Crystal record: Hf2Ni12P7 (P-6)

The starting structure is that of Zr2Ni12P7 (P-6), with Zr replaced by Hf.

Method
VASP relaxed the atoms and the lattice in PBE, with PBE PAW potentials (P, Ni_pv, Hf_pv), a 520 eV cutoff, Gaussian smearing of 0.1 eV and 4×4×8 k-points along the computed cell's own vectors. The spins are collinear and spin–orbit coupling is left out, so no moment has an orbital part. An atom's moment is the part within a sphere round it, so the atoms' moments needn't add up to the cell's.

Computing times, on virtual CPUs of a shared Intel Xeon server
Method | k-points | Work | Runs | Total CPU time
PBE (VASP) | 4×4×8 | 1 cell of 21 atoms, relaxed | 4 | 6.1 h
A total includes any relaxation, mostly from another method's geometry, and further runs for band edges, spin states, other properties or references, whose cells and meshes can differ.

The PBE formation energy is against the pure elements, each relaxed by the same method, and has no fitted corrections. In a test on known compounds, such values lay typically 0.05 eV per atom from measured enthalpies, and over 0.18 in one case of ten. It doesn't show whether the crystal is stable against other compounds.

Structure
The crystal is hexagonal, P-6 (No. 174), with a = 8.984 Å, c = 3.569 Å. These and the sites are of the conventional cell, and the computed one has 21 atoms.

Element | Site | Position | Spin moment in PBE (μB)
P | 1c | 1/3, 2/3, 0 | 0.00
P | 3j | 0.0403, 0.2533, 0 | 0.00
P | 3k | 0.6239, 0.0788, 1/2 | 0.00
Ni | 3j | 0.2708, 0.2314, 0 | 0.00
Ni | 3k | 0.2419, 0.4464, 1/2 | 0.00
Ni | 3j | 0.0558, 0.5084, 0 | 0.00
Ni | 3k | 0.3819, 0.1033, 1/2 | 0.00
Hf | 1e | 2/3, 1/3, 0 | 0.00
Hf | 1b | 0, 0, 1/2 | 0.00

Results
Net spin moment of the 21-atom cell: PBE gives 0.00 μB
Formation energy: PBE gives −0.715 eV/atom
Volume: PBE gives 11.88 Å³ per atom

In PBE the state given has no atom with a moment of 0.1 μB or more, and no gap or one of under 0.1 eV. Its spins started with sizes of 1.5 μB on Ni. The crystal was first relaxed from a start with parallel spins, and two other patterns of signs were then tried at that geometry. Both ended with much the same moments as the first. An order that wasn't tried may lie lower. The relaxation kept the symmetry of the atoms and their starting spins. Any distortions of under 0.02 Å were then averaged out.